Relaxed structures from a DFT study of Pd on Zr's site in ZrO2 (Pca21)

They can include metastable forms and reference structures, such as a clean host or a free molecule. Learned potentials proposed many of the starting structures, and made any amorphous part.

A periodic cell (O128PdZr63, charge +2), relaxed in r2SCAN:
192
Lattice="0 10.1442 10.1948 0 10.1442 -10.1948 -10.5722 10.1442 0" pbc="T T T"
O -1.037 10.253 -8.974
O -3.884 15.064 -8.886
O -6.498 15.402 -8.908
O -9.062 20.009 -8.804
O -1.86 13.01 -8.448
O -7.208 18.091 -8.392
Zr -8.078 16.381 -7.654
Zr -0.128 8.889 -7.587
Zr -2.757 11.356 -7.64
Zr -5.453 14.036 -7.629
O -1.416 10.316 -6.392
O -4.07 15.039 -6.355
O -6.713 15.395 -6.358
O -9.323 20.095 -6.328
O -3.352 12.342 -5.854
O -0.71 7.954 -5.784
O -5.991 13.022 -5.822
O -0.724 13.022 -5.822
O -8.64 17.412 -5.837
O -3.354 17.416 -5.817
O -5.998 18.088 -5.825
O -8.621 22.49 -5.788
Zr -2.487 8.964 -5.097
Zr -5.113 11.327 -5.113
Zr -7.76 14.012 -5.112
Zr -2.488 14.033 -5.088
Zr -10.391 16.402 -5.122
Zr -5.125 16.404 -5.084
Zr -7.762 19.098 -5.081
Zr -10.406 21.47 -5.102
O -1.197 5.29 -3.816
O -3.869 9.958 -3.82
O -6.516 10.343 -3.827
O -1.221 10.329 -3.832
O -9.139 15.039 -3.845
O -3.863 15.025 -3.808
O -6.506 15.385 -3.812
O -1.216 15.381 -3.818
O -9.145 20.098 -3.803
O -3.845 20.09 -3.816
O -6.491 20.484 -3.808
O -9.139 25.173 -3.81
O -1.943 7.948 -3.265
O -4.582 12.336 -3.286
O -7.229 13.013 -3.265
O -1.943 13.013 -3.274
O -9.845 17.404 -3.279
O -4.577 17.403 -3.259
O -7.209 18.11 -3.263
O -1.907 18.065 -3.324
O -9.866 22.471 -3.274
O -7.206 23.176 -3.265
Zr -0.077 3.922 -2.676
Zr -5.436 8.956 -2.573
Zr -0.163 8.957 -2.564
Zr -8.083 11.277 -2.635
Zr -5.448 14.028 -2.554
Zr -8.076 16.426 -2.559
Zr -2.792 16.397 -2.563
Zr -2.777 6.244 -2.519
Zr -2.809 11.326 -2.545
Zr -0.161 14.017 -2.547
Zr -5.432 19.122 -2.539
Zr -8.087 21.47 -2.549
O -1.547 20.325 -1.376
O -1.381 5.007 -1.25
O -4.09 9.953 -1.267
O -1.436 10.306 -1.276
O -6.756 10.36 -1.267
O -9.298 15.043 -1.297
O -4.07 15.009 -1.257
O -1.43 15.385 -1.27
O -6.652 15.466 -1.269
O -9.366 20.086 -1.261
O -4.108 20.141 -1.256
O -6.725 20.485 -1.26
O -9.352 25.164 -1.272
O -0.732 7.877 -0.767
O -3.337 17.415 -0.75
O -3.325 7.222 -0.699
O -5.973 7.974 -0.736
O -3.407 12.351 -0.737
O -8.997 12.526 -0.7
O -10.439 12.809 -0.747
O -6.165 12.982 -0.745
O -0.728 13.005 -0.73
O -8.62 17.394 -0.705
O -5.979 18.121 -0.706
O -0.699 18.05 -0.734
O -8.63 22.478 -0.723
O -3.201 22.501 -0.729
O -5.947 23.176 -0.722
O -8.627 27.55 -0.727
Zr -5.144 6.269 0.001
Zr -7.722 8.919 -0.018
Zr -2.485 8.956 -0.005
Zr -5.136 11.328 0.003
Zr -2.484 14.032 0.001
Zr -7.683 14.213 0.041
Zr -10.397 16.385 -0.002
Zr -5.073 16.439 -0.015
Zr -7.752 19.106 0.002
Zr -2.45 19.104 -0.018
Zr -10.402 21.469 -0.005
Zr -5.094 21.485 0.009
Zr -7.755 24.17 -0.009
Zr -10.409 26.518 -0.008
Zr -2.598 3.943 0.091
Pd -10.071 11.17 0.365
O -1.239 5.28 1.288
O -3.854 9.969 1.271
O -6.487 10.335 1.296
O -1.207 10.322 1.26
O -9.165 15.008 1.3
O -3.856 15.042 1.292
O -6.504 15.438 1.281
O -1.213 15.4 1.279
O -9.124 20.103 1.281
O -3.764 20.149 1.29
O -6.446 20.474 1.278
O -9.13 25.15 1.275
O -4.57 7.281 1.819
O -1.93 7.973 1.822
O -4.582 12.35 1.811
O -7.24 13.04 1.792
O -1.928 13.022 1.823
O -9.86 17.401 1.808
O -4.545 17.429 1.811
O -9.856 22.467 1.83
O -4.508 22.535 1.795
O -7.192 23.157 1.816
O -9.853 27.51 1.836
O -7.213 18.114 1.859
O -1.909 18.116 1.858
O -9.899 12.229 2.036
Zr -0.148 8.967 2.535
Zr -2.796 11.329 2.538
Zr -0.151 14.025 2.54
Zr -8.071 21.467 2.538
Zr -0.178 3.924 2.579
Zr -2.8 6.302 2.577
Zr -5.431 8.962 2.558
Zr -7.998 11.361 2.65
Zr -5.429 14.039 2.564
Zr -8.099 16.43 2.579
Zr -2.787 16.405 2.553
Zr -5.415 19.109 2.551
O -1.427 5.246 3.829
O -4.053 9.966 3.826
O -1.406 10.338 3.803
O -9.361 15.04 3.848
O -4.057 15.027 3.844
O -6.7 15.407 3.828
O -1.416 15.4 3.833
O -9.334 20.085 3.83
O -4.052 20.111 3.826
O -6.691 20.474 3.824
O -9.34 25.163 3.819
O -6.682 10.319 3.86
O -0.706 7.942 4.338
O -6.006 13.001 4.34
O -3.335 12.341 4.374
O -0.689 13.036 4.383
O -8.633 17.402 4.385
O -3.346 17.409 4.372
O -5.976 18.101 4.384
O -8.616 22.462 4.351
Zr -2.458 8.969 5.088
Zr -5.098 11.329 5.114
Zr -2.465 14.027 5.108
Zr -7.755 14.059 5.114
Zr -10.419 16.415 5.13
Zr -5.103 16.404 5.108
Zr -7.749 19.093 5.078
Zr -10.401 21.465 5.066
O -1.192 10.329 6.341
O -3.826 15.033 6.401
O -6.487 15.404 6.377
O -9.136 20.073 6.39
O -9.792 22.491 6.849
O -4.545 12.352 6.912
O -1.839 13.017 6.947
O -9.857 17.405 6.934
O -4.548 17.4 6.943
O -7.202 18.1 6.923
Zr -2.768 11.313 7.634
Zr -5.436 14.032 7.644
Zr -8.094 16.402 7.64
Zr -0.186 8.974 7.679
O -6.712 15.411 8.93
O -4.085 15.042 8.952
O -9.377 20.151 8.981

A periodic cell (O128PdZr63, charge -4), relaxed in r2SCAN:
192
Lattice="0 10.1442 10.1948 0 10.1442 -10.1948 -10.5722 10.1442 0" pbc="T T T"
O -1.357 10.292 -8.896
O -3.884 15.048 -8.927
O -6.508 15.409 -8.937
O -9.104 19.923 -8.805
O -7.18 18.063 -8.364
O -1.965 13.08 -8.309
Zr -0.169 9.034 -7.718
Zr -2.775 11.3 -7.709
Zr -5.441 14.041 -7.685
Zr -8.103 16.417 -7.654
O -10.052 22.261 -7.633
O -1.409 10.35 -6.362
O -4.069 15.032 -6.379
O -6.71 15.398 -6.381
O -9.326 20.03 -6.311
O -5.971 13.024 -5.878
O -0.71 7.955 -5.816
O -3.323 12.327 -5.79
O -8.61 17.38 -5.799
O -3.348 17.405 -5.839
O -5.988 18.101 -5.822
O -0.694 13.143 -5.629
O -8.516 22.401 -5.602
Zr -10.38 21.509 -5.164
Zr -2.456 8.972 -5.119
Zr -5.111 11.347 -5.121
Zr -7.763 14.025 -5.112
Zr -2.5 14.044 -5.086
Zr -10.409 16.407 -5.096
Zr -5.126 16.401 -5.112
Zr -7.771 19.109 -5.107
O -6.489 10.306 -3.864
O -1.186 5.239 -3.817
O -3.851 9.966 -3.839
O -1.209 10.366 -3.842
O -3.872 15.049 -3.814
O -9.089 15.055 -3.816
O -6.489 15.412 -3.823
O -1.226 15.426 -3.816
O -9.154 20.111 -3.813
O -3.85 20.117 -3.826
O -6.505 20.493 -3.832
O -9.144 25.191 -3.8
O -7.141 12.981 -3.397
O -1.934 7.974 -3.279
O -4.576 12.339 -3.271
O -9.87 17.434 -3.285
O -4.585 17.43 -3.29
O -7.232 18.116 -3.262
O -1.928 18.073 -3.329
O -1.978 13.074 -3.209
O -9.898 22.475 -3.226
O -7.232 23.221 -3.213
Zr -2.784 6.256 -2.565
Zr -5.448 8.972 -2.567
Zr -0.159 8.992 -2.581
Zr -8.135 11.304 -2.616
Zr -2.807 11.339 -2.576
Zr -0.174 14.048 -2.562
Zr -2.811 16.429 -2.55
Zr -5.456 19.122 -2.561
Zr -8.111 21.499 -2.581
Zr -0.119 3.795 -2.49
Zr -5.486 14.032 -2.546
Zr -8.1 16.408 -2.539
O -1.569 20.314 -1.405
O -1.447 5.344 -1.259
O -4.056 9.961 -1.293
O -6.669 10.414 -1.301
O -1.43 10.359 -1.294
O -4.088 15.027 -1.272
O -9.416 15.147 -1.255
O -6.736 15.409 -1.277
O -1.441 15.414 -1.275
O -9.367 20.127 -1.291
O -4.142 20.126 -1.277
O -6.744 20.494 -1.29
O -9.369 25.175 -1.267
O -8.68 12.662 -1.211
O -0.878 2.898 -0.89
O -6.002 7.981 -0.752
O -3.365 7.291 -0.745
O -0.709 8.007 -0.73
O -3.36 12.336 -0.727
O -6.013 13.05 -0.67
O -0.714 13.047 -0.721
O -3.372 17.41 -0.738
O -8.655 17.455 -0.726
O -6.008 18.107 -0.727
O -0.698 18.081 -0.72
O -8.64 22.488 -0.722
O -3.405 22.484 -0.73
O -6.003 23.198 -0.73
O -8.615 27.514 -0.674
Zr -2.433 3.871 -0.021
Zr -5.132 6.279 -0.016
Zr -7.814 9.034 -0.034
Zr -2.487 8.978 -0.031
Zr -5.134 11.331 -0.028
Zr -2.494 14.043 -0.025
Zr -10.446 16.438 0.005
Zr -5.137 16.401 -0.016
Zr -7.78 19.125 -0.024
Zr -2.472 19.147 -0.003
Zr -10.418 21.488 -0.031
Zr -5.149 21.488 -0.019
Zr -7.77 24.199 -0.027
Zr -10.411 26.56 0.017
Zr -7.834 13.997 0.068
Pd -9.782 12.199 0.506
O -6.507 10.333 1.247
O -1.233 10.348 1.247
O -9.167 20.112 1.239
O -1.233 5.274 1.269
O -3.869 9.966 1.259
O -3.869 15.029 1.268
O -9.16 15.093 1.326
O -6.507 15.425 1.287
O -1.228 15.382 1.266
O -3.932 20.082 1.254
O -6.53 20.488 1.26
O -9.141 25.154 1.282
O -4.563 7.279 1.804
O -1.938 7.953 1.789
O -4.605 12.335 1.831
O -1.954 13.024 1.795
O -9.861 17.437 1.837
O -4.592 17.399 1.827
O -1.917 18.043 1.803
O -7.232 18.118 1.821
O -9.876 22.478 1.797
O -4.577 22.474 1.814
O -7.213 23.173 1.785
O -9.89 27.505 1.865
O -7.255 13.076 1.952
Zr -2.809 6.247 2.52
Zr -5.465 8.967 2.526
Zr -0.179 8.972 2.51
Zr -2.822 11.338 2.527
Zr -0.163 14.039 2.526
Zr -2.803 16.402 2.535
Zr -5.45 19.118 2.518
Zr -8.091 21.48 2.501
Zr -0.175 3.879 2.6
Zr -8.149 11.299 2.559
Zr -5.457 14.042 2.552
Zr -8.086 16.414 2.559
O -1.423 5.276 3.818
O -4.066 9.955 3.813
O -6.686 10.324 3.808
O -1.439 10.319 3.783
O -4.07 15.037 3.824
O -6.7 15.427 3.834
O -1.425 15.411 3.817
O -9.343 20.093 3.761
O -4.055 20.106 3.804
O -6.703 20.487 3.797
O -9.375 25.164 3.833
O -9.337 15.021 3.862
O -0.7 7.958 4.341
O -3.353 12.338 4.346
O -0.734 13.009 4.287
O -8.627 22.49 4.284
O -5.956 13.065 4.419
O -8.635 17.406 4.389
O -3.348 17.416 4.367
O -5.987 18.104 4.354
Zr -10.417 21.461 5.015
Zr -2.474 8.959 5.091
Zr -5.117 11.332 5.08
Zr -7.75 14.045 5.119
Zr -2.46 14.033 5.084
Zr -10.414 16.419 5.117
Zr -5.116 16.409 5.086
Zr -7.759 19.116 5.063
O -1.2 10.34 6.319
O -9.166 20.107 6.278
O -3.844 15.044 6.364
O -6.49 15.42 6.376
O -9.85 22.507 6.71
O -1.935 13.007 6.834
O -4.595 12.349 6.908
O -9.873 17.42 6.941
O -4.578 17.421 6.909
O -7.222 18.105 6.9
Zr -5.435 14.046 7.639
Zr -0.15 9.035 7.697
Zr -2.782 11.343 7.657
Zr -8.109 16.435 7.66
O -9.189 19.997 8.804
O -4.068 15.051 8.911
O -6.708 15.427 8.915

A periodic cell (O128PdZr63, charge -3, atomic moments summing to 1 μB), relaxed in r2SCAN:
192
Lattice="0 10.1442 10.1948 0 10.1442 -10.1948 -10.5722 10.1442 0" pbc="T T T"
O -1.317 10.344 -8.931
O -3.879 15.039 -8.924
O -6.506 15.419 -8.931
O -9.119 20.107 -8.89
O -1.946 13.07 -8.302
O -7.208 18.103 -8.35
Zr -0.162 9.047 -7.724
Zr -2.791 11.305 -7.703
Zr -5.445 14.043 -7.673
Zr -8.096 16.42 -7.654
O -9.978 22.295 -7.445
O -1.401 10.351 -6.39
O -4.069 15.036 -6.377
O -6.709 15.4 -6.38
O -9.296 19.993 -6.346
O -0.702 7.964 -5.836
O -3.321 12.325 -5.798
O -5.975 13.03 -5.847
O -8.601 17.366 -5.785
O -3.343 17.408 -5.839
O -5.982 18.107 -5.824
O -0.699 13.17 -5.566
O -8.437 22.356 -5.503
Zr -10.348 21.532 -5.202
Zr -2.449 8.983 -5.131
Zr -5.11 11.337 -5.122
Zr -7.762 14.032 -5.102
Zr -2.51 14.045 -5.074
Zr -10.408 16.417 -5.109
Zr -5.123 16.409 -5.11
Zr -7.767 19.105 -5.108
O -6.495 10.319 -3.852
O -1.209 10.379 -3.866
O -1.21 5.262 -3.834
O -3.854 9.962 -3.846
O -9.12 15.048 -3.825
O -3.875 15.056 -3.811
O -6.497 15.42 -3.826
O -1.229 15.439 -3.814
O -9.16 20.101 -3.828
O -3.855 20.107 -3.835
O -6.503 20.491 -3.836
O -9.14 25.192 -3.799
O -1.928 7.985 -3.29
O -4.576 12.336 -3.28
O -7.179 13.014 -3.324
O -9.87 17.423 -3.277
O -4.582 17.43 -3.285
O -7.231 18.117 -3.258
O -1.923 18.086 -3.328
O -1.993 13.092 -3.18
O -9.896 22.47 -3.213
O -7.218 23.235 -3.183
Zr -2.793 6.274 -2.577
Zr -5.437 8.978 -2.572
Zr -0.154 9.003 -2.595
Zr -8.121 11.304 -2.572
Zr -2.793 11.334 -2.58
Zr -5.459 14.035 -2.555
Zr -0.173 14.045 -2.564
Zr -8.099 16.408 -2.558
Zr -2.8 16.432 -2.553
Zr -5.454 19.124 -2.562
Zr -8.107 21.497 -2.598
Zr -0.164 3.852 -2.538
O -1.553 20.329 -1.405
O -1.434 5.345 -1.286
O -4.035 9.959 -1.298
O -6.632 10.392 -1.296
O -1.408 10.353 -1.303
O -4.069 15.039 -1.275
O -9.365 15.074 -1.275
O -6.719 15.413 -1.282
O -1.427 15.421 -1.27
O -9.35 20.114 -1.296
O -4.129 20.13 -1.284
O -6.735 20.494 -1.293
O -9.358 25.167 -1.271
O -8.553 12.431 -0.904
O -0.766 2.997 -0.792
O -5.991 7.972 -0.751
O -3.356 7.286 -0.746
O -0.695 7.988 -0.729
O -3.334 12.328 -0.718
O -5.951 13.073 -0.687
O -0.696 13.051 -0.705
O -8.642 17.415 -0.718
O -3.363 17.417 -0.735
O -5.998 18.107 -0.726
O -0.689 18.089 -0.72
O -8.621 22.477 -0.712
O -3.358 22.475 -0.72
O -5.975 23.206 -0.708
O -8.589 27.49 -0.659
Zr -2.439 3.888 -0.019
Zr -5.121 6.27 -0.019
Zr -7.772 9.016 -0.036
Zr -2.468 8.974 -0.034
Zr -5.115 11.336 -0.029
Zr -7.798 14.025 -0.015
Zr -2.481 14.044 -0.022
Zr -10.437 16.403 -0.013
Zr -5.124 16.403 -0.014
Zr -7.773 19.112 -0.029
Zr -2.47 19.144 -0.017
Zr -10.401 21.486 -0.032
Zr -5.14 21.486 -0.018
Zr -7.765 24.195 -0.024
Zr -10.397 26.56 0.006
Pd -10.23 11.656 0.231
O -6.487 10.329 1.249
O -1.216 10.344 1.246
O -9.156 20.098 1.244
O -1.241 5.282 1.264
O -3.852 9.968 1.255
O -9.19 14.977 1.303
O -3.863 15.032 1.266
O -6.517 15.409 1.277
O -1.216 15.403 1.273
O -3.915 20.082 1.252
O -6.524 20.48 1.258
O -9.141 25.166 1.284
O -4.568 7.274 1.802
O -1.936 7.961 1.801
O -4.601 12.335 1.84
O -7.295 13.025 1.849
O -1.947 13.034 1.815
O -9.863 17.393 1.823
O -4.585 17.398 1.825
O -7.232 18.095 1.821
O -1.919 18.088 1.815
O -9.869 22.474 1.811
O -4.578 22.474 1.823
O -7.215 23.177 1.802
O -9.865 27.56 1.845
Zr -2.801 6.248 2.521
Zr -5.446 8.969 2.522
Zr -0.164 8.96 2.51
Zr -2.807 11.334 2.527
Zr -5.463 14.039 2.538
Zr -0.159 14.039 2.53
Zr -8.104 16.381 2.539
Zr -2.796 16.412 2.532
Zr -5.456 19.109 2.519
Zr -8.09 21.476 2.51
Zr -0.186 3.855 2.628
Zr -8.107 11.298 2.591
O -1.418 5.267 3.816
O -4.059 9.96 3.81
O -6.679 10.331 3.808
O -1.419 10.324 3.783
O -4.07 15.033 3.809
O -6.702 15.419 3.82
O -1.426 15.411 3.813
O -9.344 20.099 3.771
O -4.053 20.104 3.798
O -6.704 20.484 3.8
O -9.369 25.173 3.823
O -9.328 15.009 3.864
O -0.693 7.954 4.342
O -0.714 13.028 4.334
O -8.624 22.49 4.319
O -3.337 12.33 4.364
O -5.955 13.059 4.382
O -8.631 17.403 4.366
O -3.342 17.413 4.366
O -5.983 18.108 4.357
Zr -10.402 21.469 5.044
Zr -2.464 8.961 5.082
Zr -5.112 11.334 5.078
Zr -7.739 14.047 5.139
Zr -2.472 14.038 5.078
Zr -10.405 16.413 5.115
Zr -5.115 16.411 5.076
Zr -7.762 19.112 5.07
O -1.207 10.355 6.32
O -9.161 20.124 6.286
O -3.85 15.044 6.357
O -6.486 15.416 6.368
O -9.844 22.504 6.824
O -4.594 12.345 6.908
O -1.945 13.029 6.883
O -9.86 17.422 6.934
O -4.575 17.417 6.906
O -7.213 18.103 6.897
Zr -2.793 11.325 7.64
Zr -5.425 14.047 7.644
Zr -0.147 9.027 7.681
Zr -8.096 16.433 7.663
O -9.14 19.9 8.776
O -4.05 15.049 8.911
O -6.691 15.42 8.914

A periodic cell (O128PdZr63, charge -1, atomic moments summing to 0.9 μB), relaxed in r2SCAN:
192
Lattice="0 10.1442 10.1948 0 10.1442 -10.1948 -10.5722 10.1442 0" pbc="T T T"
O -1.22 10.409 -8.989
O -9.173 20.168 -8.962
O -3.872 15.025 -8.921
O -6.508 15.415 -8.918
O -1.949 13.074 -8.311
O -7.247 18.13 -8.347
Zr -0.164 9.009 -7.705
Zr -2.798 11.338 -7.677
Zr -5.453 14.04 -7.652
Zr -8.095 16.412 -7.645
O -1.406 10.347 -6.403
O -4.074 15.029 -6.37
O -6.72 15.396 -6.368
O -9.325 20.07 -6.389
O -0.699 7.964 -5.837
O -3.34 12.326 -5.813
O -5.988 13.027 -5.815
O -8.628 17.386 -5.797
O -3.36 17.41 -5.838
O -5.995 18.095 -5.828
O -0.696 13.07 -5.732
O -8.572 22.433 -5.715
Zr -2.46 8.968 -5.126
Zr -5.118 11.325 -5.109
Zr -7.771 14.024 -5.088
Zr -2.488 14.029 -5.089
Zr -10.419 16.405 -5.096
Zr -5.124 16.398 -5.103
Zr -7.768 19.099 -5.111
Zr -10.389 21.48 -5.134
O -1.202 5.242 -3.805
O -3.855 9.95 -3.834
O -6.503 10.322 -3.829
O -1.214 10.339 -3.848
O -9.143 15.02 -3.812
O -3.861 15.03 -3.817
O -6.501 15.398 -3.819
O -1.211 15.392 -3.811
O -9.154 20.092 -3.833
O -3.857 20.088 -3.828
O -6.506 20.475 -3.826
O -9.136 25.173 -3.804
O -1.928 7.947 -3.294
O -4.581 12.324 -3.273
O -7.228 13.018 -3.251
O -9.866 17.401 -3.268
O -4.582 17.404 -3.277
O -7.229 18.095 -3.276
O -1.917 18.057 -3.333
O -9.881 22.459 -3.253
O -7.223 23.182 -3.25
O -1.956 13.037 -3.24
Zr -2.786 6.242 -2.551
Zr -5.435 8.959 -2.567
Zr -0.162 8.964 -2.574
Zr -2.803 11.321 -2.564
Zr -5.459 14.021 -2.554
Zr -0.162 14.025 -2.551
Zr -8.093 16.393 -2.557
Zr -2.797 16.403 -2.558
Zr -5.455 19.103 -2.56
Zr -8.097 21.471 -2.568
Zr -0.149 3.835 -2.522
Zr -8.12 11.28 -2.541
O -1.538 20.331 -1.389
O -1.42 5.218 -1.262
O -4.048 9.944 -1.282
O -1.419 10.325 -1.291
O -6.653 10.356 -1.279
O -9.344 15.023 -1.266
O -4.075 15.018 -1.267
O -6.711 15.403 -1.273
O -1.429 15.396 -1.267
O -9.36 20.093 -1.285
O -4.125 20.111 -1.275
O -6.735 20.473 -1.276
O -9.356 25.154 -1.266
O -0.693 2.865 -0.665
O -3.343 7.251 -0.729
O -0.714 7.938 -0.742
O -5.99 7.953 -0.742
O -8.657 12.308 -0.688
O -3.354 12.329 -0.727
O -6.011 13.028 -0.713
O -0.711 13.025 -0.715
O -8.642 17.398 -0.725
O -3.357 17.41 -0.745
O -6.002 18.093 -0.728
O -0.698 18.073 -0.72
O -8.633 22.472 -0.722
O -3.353 22.462 -0.717
O -5.993 23.175 -0.723
O -8.594 27.486 -0.674
Zr -2.463 3.85 0.015
Zr -5.121 6.245 -0.017
Zr -7.762 8.974 -0.045
Zr -2.479 8.957 -0.018
Zr -5.117 11.322 -0.016
Zr -7.769 14.037 0
Zr -2.483 14.034 -0.006
Zr -10.414 16.387 -0.01
Zr -5.119 16.399 -0.013
Zr -7.771 19.097 -0.013
Zr -2.481 19.123 -0.032
Zr -10.406 21.471 -0.018
Zr -5.138 21.474 -0.008
Zr -7.769 24.181 -0.008
Zr -10.4 26.544 0
Pd -10.281 11.471 0.226
O -1.233 5.291 1.282
O -3.862 9.958 1.265
O -6.505 10.333 1.271
O -1.219 10.331 1.254
O -9.162 15.007 1.289
O -3.855 15.038 1.279
O -6.508 15.405 1.272
O -1.217 15.416 1.286
O -9.148 20.1 1.258
O -3.862 20.104 1.267
O -6.506 20.47 1.272
O -9.144 25.169 1.292
O -4.586 7.264 1.808
O -1.943 7.962 1.817
O -4.582 12.338 1.823
O -7.226 13.036 1.834
O -1.937 13.031 1.824
O -9.86 17.401 1.812
O -4.57 17.408 1.816
O -7.22 18.095 1.828
O -1.931 18.144 1.833
O -9.866 22.476 1.818
O -4.578 22.481 1.826
O -7.216 23.17 1.816
O -9.864 27.571 1.831
O -9.862 12.333 2.183
Zr -2.815 6.256 2.536
Zr -5.45 8.96 2.537
Zr -0.163 8.959 2.522
Zr -2.806 11.329 2.534
Zr -5.442 14.04 2.545
Zr -0.159 14.036 2.546
Zr -8.094 16.397 2.548
Zr -2.794 16.418 2.542
Zr -5.438 19.107 2.534
Zr -8.09 21.471 2.529
Zr -0.188 3.938 2.592
Zr -8.059 11.335 2.567
O -1.435 5.275 3.841
O -4.064 9.961 3.814
O -6.691 10.332 3.828
O -1.418 10.329 3.796
O -4.062 15.037 3.823
O -6.705 15.41 3.824
O -1.429 15.409 3.833
O -9.347 20.098 3.791
O -4.054 20.104 3.812
O -6.702 20.479 3.815
O -9.365 25.177 3.835
O -9.35 15.038 3.853
O -0.696 7.954 4.346
O -8.631 22.482 4.35
O -3.341 12.332 4.37
O -5.979 13.034 4.372
O -0.705 13.029 4.366
O -8.632 17.409 4.371
O -3.345 17.414 4.365
O -5.978 18.102 4.367
Zr -2.469 8.955 5.081
Zr -5.115 11.328 5.091
Zr -7.755 14.041 5.111
Zr -2.469 14.029 5.099
Zr -10.41 16.42 5.127
Zr -5.114 16.403 5.093
Zr -7.758 19.107 5.08
Zr -10.406 21.46 5.064
O -1.209 10.334 6.331
O -9.149 20.118 6.313
O -3.846 15.029 6.372
O -6.489 15.4 6.373
O -4.587 12.332 6.912
O -1.929 13.018 6.927
O -9.854 17.405 6.939
O -4.564 17.397 6.923
O -7.209 18.092 6.909
O -9.854 22.464 6.902
Zr -2.797 11.308 7.64
Zr -5.437 14.028 7.642
Zr -0.156 8.997 7.671
Zr -8.087 16.408 7.656
O -9.194 19.93 8.815
O -4.06 15.022 8.919
O -6.7 15.395 8.92
